Relaxed structures: Rb2WClI2Br3

A uniaxial stress strained Rb2WClI2Br3 along [100]. Positive strain is tensile. Indices refer to the conventional cell of the ordered crystal (Fmm2). On the tetragonal axes of the simpler crystal in which Br and I aren't told apart, [100] is of the type <110>. The atoms and the rest of the lattice relaxed, so that the only stress is the imposed one.

Rb2WClI2Br3 (Fmm2), -0.5% uniaxial strain along [100], relaxed in r2SCAN:
{"group": "Fmm2", "cell": {"a": 10.945, "b": 10.979, "c": 10.478}, "sites": [["Br", "4a", 0, 0, 0.4888], ["Br", "8c", 0, 0.2317, 0.2493], ["Cl", "4a", 0, 0, 0.0247], ["I", "8d", 0.2484, 0, 0.7507], ["Rb", "8b", 0.25, 0.25, 0.0006], ["W", "4a", 0, 0, 0.249]]}

Rb2WClI2Br3 (Fmm2), -0.5% uniaxial strain along [100], relaxed in PBEsol:
{"group": "Fmm2", "cell": {"a": 10.599, "b": 10.726, "c": 10.451}, "sites": [["Br", "4a", 0, 0, 0.489], ["Br", "8c", 0, 0.235, 0.249], ["Cl", "4a", 0, 0, 0.0241], ["I", "8d", 0.2432, 0, 0.7508], ["Rb", "8b", 0.25, 0.25, 0.0008], ["W", "4a", 0, 0, 0.249]]}

Rb2WClI2Br3 (Fmm2), +0.5% uniaxial strain along [100], relaxed in r2SCAN:
{"group": "Fmm2", "cell": {"a": 10.959, "b": 11.055, "c": 10.424}, "sites": [["Br", "4a", 0, 0, 0.5102], ["Br", "8d", 0.2322, 0, 0.7507], ["Cl", "4a", 0, 0, 0.9765], ["I", "8c", 0, 0.2494, 0.7497], ["Rb", "8b", 0.25, 0.25, 0.499], ["W", "4a", 0, 0, 0.7511]]}

Rb2WClI2Br3 (Fmm2), +0.5% uniaxial strain along [100], relaxed in PBEsol:
{"group": "Fmm2", "cell": {"a": 10.696, "b": 10.705, "c": 10.413}, "sites": [["Br", "4a", 0, 0, 0.51], ["Br", "8d", 0.2356, 0, 0.7508], ["Cl", "4a", 0, 0, 0.9764], ["I", "8c", 0, 0.2454, 0.2492], ["Rb", "8b", 0.25, 0.25, 0.4996], ["W", "4a", 0, 0, 0.7508]]}

Rb2WClI2Br3 (Fmm2), +1% uniaxial strain along [100], relaxed in r2SCAN:
{"group": "Fmm2", "cell": {"a": 10.954, "b": 11.11, "c": 10.397}, "sites": [["Br", "4a", 0, 0, 0.5096], ["Br", "8d", 0.2323, 0, 0.7506], ["Cl", "4a", 0, 0, 0.9769], ["I", "8c", 0, 0.2483, 0.7498], ["Rb", "8b", 0.25, 0.25, 0.499], ["W", "4a", 0, 0, 0.7511]]}

Rb2WClI2Br3 (Fmm2), +1% uniaxial strain along [100], relaxed in PBEsol:
{"group": "Fmm2", "cell": {"a": 10.682, "b": 10.758, "c": 10.393}, "sites": [["Br", "4a", 0, 0, 0.5095], ["Br", "8d", 0.2359, 0, 0.7507], ["Cl", "4a", 0, 0, 0.9768], ["I", "8c", 0, 0.2465, 0.2493], ["Rb", "8b", 0.25, 0.25, 0.4996], ["W", "4a", 0, 0, 0.7508]]}

Rb2WClI2Br3 (Fmm2), +1% uniaxial strain along [100], other dimensions held, relaxed in r2SCAN:
{"group": "Fmm2", "cell": {"a": 10.964, "b": 11.11, "c": 10.454}, "sites": [["Br", "4a", 0, 0, 0.5106], ["Br", "8d", 0.2321, 0, 0.7505], ["Cl", "4a", 0, 0, 0.9756], ["I", "8c", 0, 0.2483, 0.7496], ["Rb", "8b", 0.25, 0.25, 0.4995], ["W", "4a", 0, 0, 0.7509]]}

Rb2WClI2Br3 (Fmm2), +1% uniaxial strain along [100], other dimensions held, relaxed in PBEsol:
{"group": "Fmm2", "cell": {"a": 10.713, "b": 10.758, "c": 10.43}, "sites": [["Br", "4a", 0, 0, 0.5103], ["Br", "8d", 0.2353, 0, 0.7508], ["Cl", "4a", 0, 0, 0.9761], ["I", "8c", 0, 0.2465, 0.2494], ["Rb", "8b", 0.25, 0.25, 0.4994], ["W", "4a", 0, 0, 0.7508]]}
